HfZrMo2O8 (C222)

HfZrMo2O8 was modelled from HfZrTi2O8 (C222; itself made from TiO2 by substitution) by replacing Ti by Mo.

Method
The DFT code relaxed the cell in PBEsol, with the DFT code's soft PAW datasets, plane waves to 420 eV, Gaussian smearing of 0.1 eV. A copy was also relaxed with the machine-learned potential MACE-MPA-0 and r2SCAN.

Computing times, on virtual CPUs of a shared Intel Xeon (Granite Rapids) server
Method | k-points | One run
PBEsol | 6×6×6 | 3.6 min on 2 CPUs
r2SCAN | 6×6×6 | 92 s on 4 CPUs
HSE06 | 4×4×3 | 2.5 min on 6 CPUs
MACE-MPA-0 | n/a | under 1 s on 1 CPU
One run is the wall time to compute the 12-atom cell from scratch, at fixed geometry with those k-points, plus any analysis of its bands, orbitals and charges, which differs between methods.

PBEsol often misses the gap of magnetic compounds like this one. Bulk HfZrMo2O8 was computed with parallel spins. At its relaxed geometry under PBEsol, the lower of two antiparallel starts ends within 15 meV per magnetic atom, so the true order is left open.

Structure
The crystal is orthorhombic (C222). Its primitive cell in extended XYZ format, in Å:
12
Lattice="-2.7711 5.218 0 -2.7711 -5.218 0 0 0 5.5423" pbc="T T T"
O -2.771 2.171 2.771
O -1.382 -0.545 4.161
O -2.771 -2.171 2.771
O -4.16 0.545 4.161
O -2.771 -3.06 0
O -4.16 -0.545 1.382
O -2.771 3.06 0
O -1.382 0.545 1.382
Mo -1.386 -2.609 4.158
Mo -1.386 2.609 1.384
Zr -2.771 0 2.771
Hf 0 0 0

Properties
Property | Method and value
Formation energy (eV/atom) | PBEsol gives −2.558, r2SCAN gives −2.774
Spin moment per atom (μB) | PBEsol gives 0.29, r2SCAN gives 0.33
Volume per atom (Å³) | PBEsol gives 13.36, MACE-MPA-0 gives 14.18, r2SCAN gives 13.54
Bulk modulus (GPa) | MACE-MPA-0 gives 160

It has no band gap in PBEsol, and the states at the Fermi level are mainly Mo d.

Stability
At 0 K, MACE-MPA-0 finds no imaginary vibration at the zone centre.